Relaxed structures: ZnS

A uniaxial stress strained ZnS along [1-100]. Positive strain is tensile. The atoms and the rest of the lattice relaxed, so that the only stress is the imposed one.

ZnS (R3m), -1% uniaxial strain along [1-100], relaxed in PBE (VASP):
{"group": "Cm", "cell": {"a": 6.599, "b": 3.864, "c": 15.922, "beta": 98.01}, "sites": [["S", "2a", 0.0837, 0, 0.2503], ["S", "2a", 0.1795, 0.5, 0.05], ["S", "2a", 0.2174, 0, 0.6504], ["S", "2a", 0.4488, 0.5, 0.8502], ["S", "2a", 0.4871, 0, 0.4501], ["Zn", "2a", 0.0355, 0.5, 0.5999], ["Zn", "2a", 0.135, 0, 0.3997], ["Zn", "2a", 0.2315, 0.5, 0.1998], ["Zn", "2a", 0.2671, 0, 0.7999], ["Zn", "2a", 0.4978, 0.5, 0.9997]]}

ZnS (R3m), -0.5% uniaxial strain along [1-100], relaxed in PBE (VASP):
{"group": "Cm", "cell": {"a": 6.633, "b": 3.856, "c": 15.908, "beta": 98.02}, "sites": [["S", "2a", 0.0837, 0, 0.2502], ["S", "2a", 0.1814, 0.5, 0.0499], ["S", "2a", 0.217, 0, 0.6503], ["S", "2a", 0.4492, 0.5, 0.8501], ["S", "2a", 0.4853, 0, 0.45], ["Zn", "2a", 0.0344, 0.5, 0.6], ["Zn", "2a", 0.1342, 0, 0.3998], ["Zn", "2a", 0.2326, 0.5, 0.1998], ["Zn", "2a", 0.2667, 0, 0.8], ["Zn", "2a", 0.4988, 0.5, 0.9998]]}

ZnS (R3m), +0.5% uniaxial strain along [1-100], relaxed in PBE (VASP):
{"group": "Cm", "cell": {"a": 6.699, "b": 3.841, "c": 15.881, "beta": 98.05}, "sites": [["S", "2a", 0.0183, 0.5, 0.5502], ["S", "2a", 0.0499, 0, 0.1501], ["S", "2a", 0.2838, 0.5, 0.3498], ["S", "2a", 0.3149, 0, 0.9503], ["S", "2a", 0.4162, 0.5, 0.7499], ["Zn", "2a", 0.2341, 0.5, 0.1998], ["Zn", "2a", 0.2652, 0, 0.8], ["Zn", "2a", 0.3673, 0.5, 0.6], ["Zn", "2a", 0.4679, 0, 0.3999], ["Zn", "2a", 0.4991, 0.5, 0.0001]]}

ZnS (R3m), +1% uniaxial strain along [1-100], relaxed in PBE (VASP):
{"group": "Cm", "cell": {"a": 6.733, "b": 3.834, "c": 15.867, "beta": 98.07}, "sites": [["S", "2a", 0.0201, 0.5, 0.5502], ["S", "2a", 0.0492, 0, 0.1501], ["S", "2a", 0.2841, 0.5, 0.3499], ["S", "2a", 0.3132, 0, 0.9503], ["S", "2a", 0.4163, 0.5, 0.75], ["Zn", "2a", 0.2341, 0.5, 0.1997], ["Zn", "2a", 0.2643, 0, 0.7999], ["Zn", "2a", 0.3682, 0.5, 0.5999], ["Zn", "2a", 0.469, 0, 0.3998], ["Zn", "2a", 0.498, 0.5, 0]]}

ZnS (R3m), +1% uniaxial strain along [1-100], other dimensions held, relaxed in PBE (VASP):
{"group": "Cm", "cell": {"a": 6.733, "b": 3.849, "c": 15.898, "beta": 98.12}, "sites": [["S", "2a", 0.019, 0.5, 0.5502], ["S", "2a", 0.0495, 0, 0.1501], ["S", "2a", 0.2839, 0.5, 0.3499], ["S", "2a", 0.3142, 0, 0.9503], ["S", "2a", 0.4163, 0.5, 0.75], ["Zn", "2a", 0.2341, 0.5, 0.1997], ["Zn", "2a", 0.2649, 0, 0.7999], ["Zn", "2a", 0.3677, 0.5, 0.5999], ["Zn", "2a", 0.4683, 0, 0.3998], ["Zn", "2a", 0.4987, 0.5, 0]]}
